Orthorhombic BaCdF4 from first principles

This crystal was built from BaMgF4 (Cmcm) by replacing Mg by Cd.

The geometry is from r2SCAN (our DFT code, 500 eV cutoff) under symmetry constraints. Single-point runs followed with the hybrid HSE06 (our DFT code). Values from PBEsol (our DFT code) follow a separate relaxation.

Computing times, on virtual CPUs of a shared AMD EPYC server
Method | k-points | One run
r2SCAN (our DFT code) | 7×7×5 | 1.7 min on 1 CPU
PBEsol (our DFT code) | 7×7×5 | 67 s on 1 CPU
MS-B86bl (VASP) | 7×7×5 | not given
r2SCAN+D3(BJ) (our DFT code) | 7×7×5 | 67 s on 1 CPU
HSE06 (our DFT code) | 4×4×3 | 65 s on 2 CPUs
RS-DDH (our DFT code) | 4×4×3 | 63 s on 2 CPUs
HSE06+BSE (VASP) | 5×5×4 | not given
One run is the wall time to compute the 12-atom cell from scratch, at fixed geometry with those k-points, plus any analysis of its bands, orbitals and charges, which differs between methods. One run of RS-DDH (our DFT code) leaves out the run for its permittivity. The time of a method with +BSE in its name includes its semilocal bands and screening, but not the run whose gap it borrows.

A machine-learned potential finds that this structure, once disturbed, distorts and gains at least 55 meV per atom.

Band gap (eV): r2SCAN gives 4.50, HSE06 gives 5.79, PBEsol gives 3.75
Formation energy (eV/atom): r2SCAN gives −3.256, PBEsol gives −2.961
Volume per atom (Å³): r2SCAN gives 18.06, PBEsol gives 18.01
Harmonic-mean electron mass (m_e): r2SCAN gives 0.553, PBEsol gives 0.532
Mean electronic permittivity: r2SCAN gives 2.31, PBEsol gives 2.46
Highest TO phonon at Γ (cm⁻¹): r2SCAN gives 534, PBEsol gives 525

In r2SCAN the gap is direct; the valence edge is mainly F p and Cd d. The hybrid RS-DDH in our DFT code disagrees on the band gap, giving 8.24 eV. Excitons were added by the Bethe-Salpeter equation (HSE06+BSE, in VASP), on PBEsol bands moved rigidly to the gap of HSE06. In tests, such excitons' binding energies lay up to 35% above those of published calculations. The ions are held still. In a polar crystal their screening weakens the real binding, at times severalfold if it is well under 1 eV. The equation's k-mesh and limited bands can put its refractive index 5% off, or 10% near the absorption edge. HSE06's gap is often 1 to 3 eV too narrow in a wide-gap crystal, and about 1 eV in a thin film, which puts the excitons too low by as much, and an index up to 15% too high. In HSE06+BSE, the lowest direct exciton's binding energy is 1.20 eV, the lowest bright exciton's energy is 4.59 eV and the mean refractive index at 589 nm is 1.58. The binding energy counts from the smallest direct gap, and that exciton is bright.

At 0 K, r2SCAN finds it unstable, with imaginary vibration at the zone centre (down to 106i cm⁻¹).

data_BaCdF4
_symmetry_space_group_name_H-M 'Cmcm'
_symmetry_Int_Tables_number 63
_cell_length_a 4.423
_cell_length_b 16.467
_cell_length_c 5.953
_cell_angle_alpha 90
_cell_angle_beta 90
_cell_angle_gamma 90
loop_
_atom_site_label
_atom_site_fract_x
_atom_site_fract_y
_atom_site_fract_z
F1 0 0 0
F2 0 0.3812 0.25
F3 0 0.1925 0.0093
Cd1 0 0.0938 0.75
Ba1 0 0.6742 0.25

Ba has 8 F at 2.65 to 3.11 Å; Cd has 6 F at 2.15 to 2.25 Å.